Computed properties of MgBeZn2O4 (P3m1)

This crystal was built from MgBeZn2Te4 (P3m1; itself made from ZnTe by substitution) by replacing Te by O.

How was it computed?
The geometry is from r2SCAN (our DFT code, 500 eV cutoff) under symmetry constraints. Single-point runs followed with the hybrid HSE06 (VASP).

Computing times, on virtual CPUs of a shared AMD EPYC server
Method | k-points | One run
r2SCAN (our DFT code) | 10×10×3 | 29 s on 1 CPU
MS1 (VASP) | 10×10×3 | not given
HSE06 (VASP) | 5×5×2 | not given
HISS+SOC (our DFT code) | 5×5×2 | 2.1 min on 2 CPUs
HSE06+BSE (VASP) | 14×14×4 | not given
One run is the wall time to compute the 8-atom cell from scratch, at fixed geometry with those k-points, plus any analysis of its bands, orbitals and charges, which differs between methods. The time of a method with +BSE in its name includes its semilocal bands and screening, but not the run whose gap it borrows.

A machine-learned potential finds that this structure, once disturbed, distorts and gains at least 57 meV per atom.

Where are the atoms?
The crystal is trigonal (P3m1). Its primitive cell in JSON:
{"lattice_angstrom": [[3.1115, 0.0, 0.0], [-1.5557, 2.6946, 0.0], [0.0, 0.0, 10.133]], "species": ["Be", "Mg", "Zn", "Zn", "O", "O", "O", "O"], "fractional": [[0.6667, 0.3333, 0.2568], [0.3333, 0.6667, 0.0126], [0.3333, 0.6667, 0.4853], [0.6667, 0.3333, 0.7523], [0.3333, 0.6667, 0.2069], [0.6667, 0.3333, 0.413], [0.3333, 0.6667, 0.6781], [0.6667, 0.3333, 0.945]]}

What is known of its stability?
At 0 K, r2SCAN finds no imaginary vibration at the zone centre, though the machine-learned potential SevenNet-0 finds it unstable against strain.

What does the calculation predict?
Property | Method and value
Band gap (eV) | r2SCAN gives 2.35, HSE06 gives 3.60
Formation energy (eV/atom) | r2SCAN gives −2.146
Volume per atom (Å³) | r2SCAN gives 10.62
Mean static permittivity | r2SCAN gives 18.9

In r2SCAN the gap is direct; the valence edge is mainly O p and Zn d; the conduction edge is mainly Zn s and O s. The hybrid HISS+SOC in our DFT code disagrees on the band gap, giving 4.56 eV. Excitons were added by the Bethe-Salpeter equation (HSE06+BSE, in VASP), on r2SCAN bands moved rigidly to the gap of HSE06. In tests, such excitons' binding energies lay 10 to 90% above those of published calculations. The ions are held still. In a polar crystal their screening weakens the real binding, at times severalfold if it is well under 1 eV. The equation's k-mesh and limited bands can put its refractive index 5% off, or 10% near the absorption edge. HSE06's gap is often 1 to 3 eV too narrow in a wide-gap crystal, and about 1 eV in a thin film, which puts the excitons too low by as much, and an index up to 15% too high. In HSE06+BSE, the lowest direct exciton's binding energy is 0.47 eV, the lowest bright exciton's energy is 3.13 eV and the mean refractive index at 589 nm is 1.91. The binding energy counts from the smallest direct gap, and that exciton is bright.